Ti2TaW5 (P42/mmc)

Ti2TaW5 was derived from Ti2TaMo5 (I4/mmm) by rearranging the Ti and Ta atoms into a pattern of space group P42/mmc, then replacing Mo by W.

Method
The geometry is from r2SCAN (VASP, 450 eV cutoff) under symmetry constraints. Values from PBEsol (Quantum ESPRESSO) and the machine-learned potential PET-MAD-S 1.6 follow a separate relaxation.

Computing times, on virtual CPUs of a shared Intel Xeon server
Method | k-points | One run
r2SCAN (VASP) | 6×6×6 | not given
PBEsol (Quantum ESPRESSO) | 6×6×6 | 5.9 min on 16 CPUs
PET-MAD-S 1.6 | n/a | under 1 s on 1 CPU
One run is the wall time to compute the 16-atom cell from scratch, at fixed geometry with those k-points, plus any analysis of its bands, orbitals and charges, which differs between methods.

The density of states is a broadened average over interpolated bands, and can be 20% or more from the value at the Fermi level itself.

Structure
Tetragonal, P42/mmc (No. 131), with a = 6.360 Å, c = 6.378 Å
Ti 2c (0, 1/2, 0), 2a (0, 0, 0)
Ta 2b (1/2, 1/2, 0)
W 2d (1/2, 0, 0), 8n (0.249, 0.249, 1/4)

Properties
Method | Formation energy (eV/atom) | Volume per atom (Å³) | Bulk modulus (GPa) | Density of states within 0.4 eV of E_F (states/eV per atom)
r2SCAN | −0.003 | 16.12 | n/a | 1.01
PBEsol | −0.033 | 15.75 | n/a | 1.01
PET-MAD-S 1.6 | −0.071 | 16.23 | 205 | n/a

It has no band gap in r2SCAN, and the states at the Fermi level are mainly W d and Ti d.

Stability
At 0 K, PET-MAD-S 1.6 finds no imaginary vibration at the zone centre.